Tetragonal LaMnTiGe2 from first principles

The starting structure is a calculated one from the Alexandria database (agm005015692).

How was it computed?
Structure relaxed by PBEsol in the program VASP. Relaxed separately: the machine-learned potential MACE-MPA-0.

Computing times, on virtual CPUs of a shared AMD EPYC server
Method | k-points | One run
PBEsol (VASP) | 9×9×9 | not given
r2SCAN (our DFT code) | 9×9×9 | 86 s on 1 CPU
MS-PBEl (VASP) | 9×9×9 | not given
MACE-MPA-0 | n/a | under 1 s on 1 CPU
PBEsol+DMFT (w2dynamics) | 10×10×10 | not given
One run is the wall time to compute the 5-atom cell from scratch, at fixed geometry with those k-points, plus any analysis of its bands, orbitals and charges, which differs between methods. DMFT's k-points and times are for primitive cells, which can have fewer atoms, and one run covers its bands and all the iterations of its loop.

The formation energy's elemental references include antiferromagnetic fcc Mn. The anisotropy is the energy with the spins across an axis, as a mean over such directions, less that with them along it. Here that axis is the crystal's main axis of symmetry. It is the spin-orbit part alone, with no dipolar or shape energy, for a perfectly ordered crystal at 0 K, from the magnetic force theorem on a finer k-mesh than the one listed (in the first method, 16×16×16). In tests on 17 metals, PBEsol gave the measured sign for 16, but came within a factor of two for only 10. Bulk LaMnTiGe2 was computed with parallel spins. At its relaxed geometry under PBEsol, one antiparallel start ends within 15 meV per magnetic atom, so the true order is left open.

What does the calculation predict?
Property | Method and value
Formation energy (eV/atom) | PBEsol gives −0.613, MACE-MPA-0 gives −0.621
Spin moment per atom (μB) | PBEsol gives 0.32
Volume per atom (Å³) | PBEsol gives 18.75, MACE-MPA-0 gives 19.84
Magnetocrystalline anisotropy (positive for an easy axis), in meV/atom | PBEsol gives 0.037

It has no band gap in PBEsol, and the states at the Fermi level are mainly Mn d and Ti d. The hybrid HSE06 in our DFT code has no result, as its electronic state failed the program's own checks. Dynamical mean-field theory (PBEsol+DMFT in w2dynamics; U = 6 eV and J = 0.76 eV on Mn d; U = 3.7 eV and J = 0.57 eV on Ti d; no 4f states) describes the paramagnet at 600 K. Such results depend on U and J. The paramagnet is a bad metal, in which d electrons of Mn scatter too strongly to form quasiparticles, so it has no mass enhancement. It has unscreened d moments of up to 2.2 μB.

What is known of its stability?
At 0 K, LDA in our DFT code finds no imaginary vibration at the zone centre.

Where are the atoms?
The crystal is tetragonal (I-4m2). Its primitive cell in extended XYZ format, in Å:
5
Lattice="0 -4.0676 0 -4.0676 0 0 2.0338 -2.0338 -5.6652" pbc="T T T"
Ti 0 -2.034 -2.833
Mn -2.034 -4.068 -2.833
Ge -2.034 -2.034 -1.32
Ge 0 -4.068 -4.345
La 0 0 0